Relaxed structures: Hg3Zn2SeTe4

One point defect at a time was put into Hg3Zn2SeTe4: Te vacancy (site 4 of 4); Se-on-Hg antisite (site 2 of 3); Cu interstitial. The perfect cell has 30 atoms. Its lattice was held, and the atoms relaxed.

A neutral Te vacancy (site 4 of 4) in Hg3Zn2SeTe4 (Cm), 30-atom cell, relaxed in PBEsol:
29
Lattice="0 -7.6565 0 -6.6307 3.8283 0 -2.2102 -1.2761 -18.1251" pbc="T T T"
Te -6.622 -1.292 -15.759
Te -2.22 -1.261 -15.759
Te -4.404 -5.095 -15.688
Hg -6.645 1.268 -14.687
Hg -2.186 -6.384 -14.616
Hg -4.411 -2.529 -14.616
Te -6.588 1.301 -11.861
Te -2.178 -6.343 -11.811
Te -4.372 -2.543 -11.811
Hg -6.605 -3.812 -10.72
Hg -2.136 -3.786 -10.682
Hg -4.394 0.014 -10.72
Te -6.602 -3.787 -7.89
Te -2.12 -3.776 -7.851
Te -4.371 0.004 -7.89
Zn -4.361 -5.07 -7.558
Zn -6.571 -1.246 -6.937
Zn -2.155 -1.239 -6.937
Te -6.493 -1.495 -4.364
Te -2.331 -1.048 -4.364
Hg -2.717 -5.708 -3.623
Hg -4.092 -3.327 -3.623
Hg -7.029 1.046 -3.376
Se -2.238 -6.363 -0.892
Se -4.419 -2.584 -0.892
Se -6.627 1.278 -0.779
Zn -6.629 -3.778 -0.322
Zn -4.376 -0.023 -0.322
Zn -2.301 -3.881 -0.212

A neutral Se-on-Hg antisite (site 2 of 3) in Hg3Zn2SeTe4 (Cm), 30-atom cell, relaxed in PBEsol:
30
Lattice="0 -7.6565 0 -6.6307 3.8283 0 -2.2102 -1.2761 -18.1251" pbc="T T T"
Te -4.139 -4.942 -15.786
Te -6.379 -1.009 -15.689
Te -8.484 2.636 -15.689
Hg -1.893 -6.246 -14.731
Hg -4.146 -2.344 -14.731
Hg -6.113 -6.082 -14.364
Te -2.471 -6.537 -11.946
Te -4.686 -2.7 -11.946
Te -7.082 1.015 -11.919
Hg -6.865 -4.126 -10.779
Hg -4.796 -0.054 -10.779
Se -3.093 -4.338 -10.537
Te -6.634 -3.836 -7.996
Te -4.429 0.001 -7.996
Te -2.222 -3.835 -7.819
Zn -6.608 -1.286 -7.165
Zn -2.208 -1.251 -7.165
Zn -4.439 -5.115 -7.127
Te -4.441 -5.116 -4.507
Te -6.633 -1.273 -4.545
Te -2.209 -1.279 -4.545
Hg -2.21 -6.391 -3.45
Hg -4.429 -2.546 -3.45
Hg -6.641 1.27 -3.409
Se -2.118 -6.336 -0.803
Se -4.336 -2.494 -0.803
Se -6.545 1.325 -0.771
Zn -2.14 -3.788 -0.273
Zn -6.541 -3.758 -0.189
Zn -4.315 0.042 -0.189

A neutral Cu interstitial in Hg3Zn2SeTe4 (Cm), 30-atom cell, relaxed in PBEsol:
31
Lattice="0 -7.6565 0 -6.6307 3.8283 0 -2.2102 -1.2761 -18.1251" pbc="T T T"
Te -6.636 -1.824 -15.879
Te -4.584 -5.61 -15.685
Te -2.056 -1.767 -15.684
Hg -2.313 -6.872 -14.712
Hg -4.324 -3.05 -14.735
Cu -6.634 -5.613 -14.265
Hg -6.624 -0.468 -13.481
Te -2.146 -5.921 -12.004
Te -4.467 -2.092 -12.016
Te -6.626 1.871 -11.76
Hg -2.277 -3.3 -10.735
Hg -4.344 0.526 -10.74
Hg -6.616 -3.178 -10.58
Te -2.215 -3.674 -7.954
Te -4.415 0.151 -7.96
Te -6.626 -3.657 -7.866
Zn -4.4 -4.971 -7.13
Zn -6.631 -1.097 -7.121
Zn -2.225 -1.138 -7.138
Te -4.421 -5.07 -4.52
Te -6.611 -1.205 -4.515
Te -2.221 -1.225 -4.53
Hg -2.184 -6.331 -3.445
Hg -4.417 -2.531 -3.421
Hg -6.651 1.336 -3.414
Se -2.181 -6.466 -0.801
Se -4.42 -2.633 -0.789
Se -6.662 1.194 -0.78
Zn -4.417 0.023 -0.305
Zn -2.257 -3.933 -0.183
Zn -6.588 3.732 -0.182
